Relaxed structures: NaCoO2

Hydrostatic pressure was applied to NaCoO2. The atoms and the lattice relaxed at each pressure.

NaCoO2 (R-3m), at 2.5 GPa, relaxed in PBEsol (VASP):
{"group": "R-3m", "cell": {"a": 2.878, "c": 15.264}, "sites": [["Co", "3b", 0, 0, 0.5], ["Na", "3a", 0, 0, 0], ["O", "6c", 0, 0, 0.2296]]}

NaCoO2 (R-3m), at 2.5 GPa, relaxed in PBE (SIESTA):
{"group": "R-3m", "cell": {"a": 2.923, "c": 15.469}, "sites": [["Co", "3b", 0, 0, 0.5], ["Na", "3a", 0, 0, 0], ["O", "6c", 0, 0, 0.23]]}

NaCoO2 (R-3m), at 5 GPa, relaxed in PBEsol (VASP):
{"group": "R-3m", "cell": {"a": 2.867, "c": 15.156}, "sites": [["Co", "3b", 0, 0, 0.5], ["Na", "3a", 0, 0, 0], ["O", "6c", 0, 0, 0.23]]}

NaCoO2 (R-3m), at 7.5 GPa, relaxed in PBEsol (VASP):
{"group": "R-3m", "cell": {"a": 2.856, "c": 15.055}, "sites": [["Co", "3b", 0, 0, 0.5], ["Na", "3a", 0, 0, 0], ["O", "6c", 0, 0, 0.2304]]}

NaCoO2 (R-3m), at 7.5 GPa, relaxed in PBE (SIESTA):
{"group": "R-3m", "cell": {"a": 2.897, "c": 15.253}, "sites": [["Co", "3b", 0, 0, 0.5], ["Na", "3a", 0, 0, 0], ["O", "6c", 0, 0, 0.2308]]}

NaCoO2 (R-3m), at 10 GPa, relaxed in PBEsol (VASP):
{"group": "R-3m", "cell": {"a": 2.846, "c": 14.962}, "sites": [["Co", "3b", 0, 0, 0.5], ["Na", "3a", 0, 0, 0], ["O", "6c", 0, 0, 0.2308]]}
